Relaxed structures: ScPtCu

Films of ScPtCu with (100) faces were cut to different thicknesses. Each has the bulk's composition, and bare surfaces. The in-plane lattice was held at the bulk's, and all atoms relaxed.

ScPtCu (I4mm), relaxed in WC (SIESTA):
{"group": "I4mm", "cell": {"a": 3.349, "c": 8.345}, "sites": [["Cu", "2a", 0, 0, 0.3262], ["Pt", "2a", 0, 0, 0.6623], ["Sc", "2a", 0, 0, 0.9995]]}

The (100) surface of ScPtCu (I4mm), 5.0 Å film, relaxed in r2SCAN (VASP):
9
Lattice="8.3544 0 0 0 3.3897 0 0 0 16.3563" pbc="T T F"
Pt 1.414 1.695 6.537
Sc 4.088 1.695 6.586
Cu 6.94 1.695 6.705
Sc 0.096 0 8.178
Cu 2.7 0 8.178
Pt 5.441 0 8.178
Cu 6.94 1.695 9.651
Pt 1.414 1.695 9.819
Sc 4.088 1.695 9.771

The (100) surface of ScPtCu (I4mm), 5.0 Å film, relaxed in PBEsol (VASP):
9
Lattice="8.3068 0 0 0 3.3563 0 0 0 16.3563" pbc="T T F"
Pt 1.408 1.678 6.56
Sc 4.063 1.678 6.588
Cu 6.902 1.678 6.699
Sc 0.083 0 8.178
Cu 2.691 0 8.178
Pt 5.41 0 8.178
Cu 6.902 1.678 9.657
Pt 1.408 1.678 9.797
Sc 4.063 1.678 9.769

The (100) surface of ScPtCu (I4mm), 5.0 Å film, relaxed in WC (SIESTA):
9
Lattice="8.3449 0 0 0 3.3493 0 0 0 16.3563" pbc="T T F"
Pt 1.411 1.675 6.552
Sc 4.081 1.675 6.595
Cu 6.937 1.675 6.707
Sc 0.089 0 8.178
Cu 2.7 0 8.178
Pt 5.435 0 8.178
Cu 6.937 1.675 9.65
Pt 1.411 1.675 9.804
Sc 4.081 1.675 9.761

The (100) surface of ScPtCu (I4mm), 6.7 Å film, relaxed in r2SCAN (VASP):
12
Lattice="8.3544 0 0 0 3.3897 0 0 0 18.0345" pbc="T T F"
Sc 4.042 1.695 6.521
Cu 7.035 1.695 6.619
Pt 1.376 1.695 6.703
Pt 5.474 0 7.859
Cu 2.713 0 8.204
Sc 0.047 0 8.266
Sc 4.224 1.695 9.769
Cu 6.89 1.695 9.831
Pt 1.297 1.695 10.176
Pt 5.554 0 11.331
Cu 2.858 0 11.416
Sc 8.219 0 11.514

The (100) surface of ScPtCu (I4mm), 6.7 Å film, relaxed in PBEsol (VASP):
12
Lattice="8.3068 0 0 0 3.3563 0 0 0 18.0345" pbc="T T F"
Sc 4.023 1.678 6.544
Cu 6.992 1.678 6.637
Pt 1.375 1.678 6.72
Pt 5.442 0 7.907
Cu 2.699 0 8.216
Sc 0.038 0 8.261
Sc 4.191 1.678 9.774
Cu 6.853 1.678 9.818
Pt 1.288 1.678 10.128
Pt 5.528 0 11.315
Cu 2.839 0 11.397
Sc 8.177 0 11.49

The (100) surface of ScPtCu (I4mm), 6.7 Å film, relaxed in WC (SIESTA):
12
Lattice="8.3449 0 0 0 3.3493 0 0 0 18.0345" pbc="T T F"
Sc 4.039 1.675 6.569
Cu 7.013 1.675 6.639
Pt 1.398 1.675 6.709
Pt 5.464 0 7.927
Sc 0.043 0 8.237
Cu 2.706 0 8.264
Sc 4.216 1.675 9.798
Cu 6.878 1.675 9.771
Pt 1.292 1.675 10.107
Pt 5.57 0 11.326
Cu 2.841 0 11.395
Sc 8.212 0 11.465

The (100) surface of ScPtCu (I4mm), 8.4 Å film, relaxed in WC (SIESTA):
15
Lattice="8.3449 0 0 0 3.3493 0 0 0 19.7127" pbc="T T F"
Sc 4.051 1.675 6.606
Cu 6.972 1.675 6.615
Pt 1.429 1.675 6.662
Pt 5.481 0 8.029
Sc 0.015 0 8.209
Cu 2.728 0 8.268
Pt 1.305 1.675 9.856
Sc 4.21 1.675 9.856
Cu 6.878 1.675 9.856
Cu 2.728 0 11.444
Sc 0.015 0 11.504
Pt 5.481 0 11.684
Pt 1.429 1.675 13.051
Sc 4.051 1.675 13.107
Cu 6.972 1.675 13.098
